Relaxed structures: Sc2InN3

The amount of O in Sc2InN3 was varied, by putting it in place of one N atom (site 4 of 4) in cells of 48 and 12 atoms. In each cell the atoms and the lattice relaxed.

Sc2InN3 (P-3m1), relaxed in LDA (VASP):
{"group": "P-3m1", "cell": {"a": 3.186, "c": 15.513}, "sites": [["In", "2d", "1/3", "2/3", 0.4127], ["N", "1a", 0, 0, 0], ["N", "1b", 0, 0, 0.5], ["N", "2d", "1/3", "2/3", 0.1639], ["N", "2d", "1/3", "2/3", 0.6747], ["Sc", "2c", 0, 0, 0.2463], ["Sc", "2d", "1/3", "2/3", 0.918]]}

O substituting for N (site 4 of 4) in Sc2InN3 (P-3m1), 4.17% O, relaxed in LDA (VASP):
{"group": "P-3m1", "cell": {"a": 6.366, "c": 15.529}, "sites": [["In", "2d", "1/3", "2/3", 0.5878], ["In", "6i", 0.1693, 0.3386, 0.4099], ["N", "1a", 0, 0, 0], ["N", "2d", "1/3", "2/3", 0.3247], ["N", "2d", "1/3", "2/3", 0.8348], ["N", "3e", 0, 0.5, 0], ["N", "3f", 0, 0.5, 0.5], ["N", "6i", 0.1657, 0.3315, 0.6721], ["N", "6i", 0.1666, 0.3331, 0.165], ["O", "1b", 0, 0, 0.5], ["Sc", "2c", 0, 0, 0.2445], ["Sc", "2d", "1/3", "2/3", 0.081], ["Sc", "6i", 0.0001, 0.5001, 0.756], ["Sc", "6i", 0.1665, 0.3331, 0.9189]]}

O substituting for N (site 4 of 4) in Sc2InN3 (P-3m1), 16.7% O, relaxed in LDA (VASP):
12
Lattice="3.191 0 0 -1.5955 2.7635 0 0 0 15.6113" pbc="T T T"
N 0 0 0
Sc 1.595 0.921 1.241
N 0 1.842 2.581
Sc 0 0 3.741
N 1.595 0.921 5.129
In 0 1.842 6.33
O 0 0 7.806
In 1.595 0.921 9.282
N 0 1.842 10.483
Sc 0 0 11.871
N 1.595 0.921 13.03
Sc 0 1.842 14.371
